CoPtFe6 (P-6m2)

This crystal was built from CoPtNi6 (P-6m2) by replacing Ni by Fe.

r2SCAN: meta-GGA DFT, gave the structure
HISS: hybrid DFT, relaxed for itself
PBEsol: plane-wave DFT, relaxed for itself
PET-OMat-S: machine-learned potential, relaxed for itself

Computing times, on virtual CPUs of a shared AMD EPYC server
Method | k-points | One run
r2SCAN | 9×9×9 | 2.9 min on 1 CPU
PBEsol | 9×9×9 | 1.9 min on 1 CPU
r2SCAN+rVV10 | 9×9×9 | 1.9 min on 1 CPU
HISS | 7×7×7 | 1.8 min on 12 CPUs
PET-OMat-S | n/a | under 1 s on 1 CPU
PBEsol+DMFT (w2dynamics) | 12×12×12 | not given
One run is the wall time to compute the 8-atom cell from scratch, at fixed geometry with those k-points, plus any analysis of its bands, orbitals and charges, which differs between methods. DMFT's k-points and times are for primitive cells, which can have fewer atoms, and one run covers its bands and all the iterations of its loop.

r2SCAN tends to overstate a metal's moments. HISS tends to make a metal's bands too wide and its moments too large, so a GGA is often nearer to measurement. HISS is a doubly range-separated hybrid on PBE, with exact exchange only at middle range. The density of states is a broadened average over interpolated bands, and can be 20% or more from the value at the Fermi level itself. Bulk CoPtFe6 was computed with parallel spins. At its relaxed geometry under PBEsol, the lower of two antiparallel starts ends about 15 meV per magnetic atom lower, so the moment, gap and stability given are not the ground state's.

The crystal is hexagonal, P-6m2 (No. 187), with a = 5.122 Å, c = 4.424 Å. Its sites are Co 1e (2/3, 1/3, 0); Fe 3j (0.1662, 0.3323, 0), 3k (0.5036, 0.0072, 1/2); Pt 1b (0, 0, 1/2).

At 0 K, r2SCAN finds a vibration that is very soft or unstable.

Formation energy (eV/atom): r2SCAN gives −0.005, PBEsol gives 0.108, PET-OMat-S gives 0.033
Spin moment per atom (μB): r2SCAN gives 2.44, HISS gives 2.69, PBEsol gives 2.20
Volume per atom (Å³): r2SCAN gives 12.56, HISS gives 13.94, PBEsol gives 11.92, PET-OMat-S gives 11.79
Bulk modulus (GPa): PET-OMat-S gives 166
Density of states at E_F (states/eV per atom): r2SCAN gives 0.61, HISS gives 0.36, PBEsol gives 1.28
Highest phonon at Γ (cm⁻¹): PBEsol gives 299, PET-OMat-S gives 279

It has no band gap in r2SCAN, and the states at the Fermi level are mainly Fe d. It has none in HISS either. Dynamical mean-field theory (PBEsol+DMFT in w2dynamics; U = 7.3 eV and J = 0.88 eV on Co d; U = 6.6 eV and J = 0.82 eV on Fe d) describes the paramagnet at 600 K. Such results depend on U and J. The paramagnet is a metal whose carriers scatter strongly off the large moments of Fe, so no mass enhancement is given. It has unscreened d moments of up to 2.0 μB.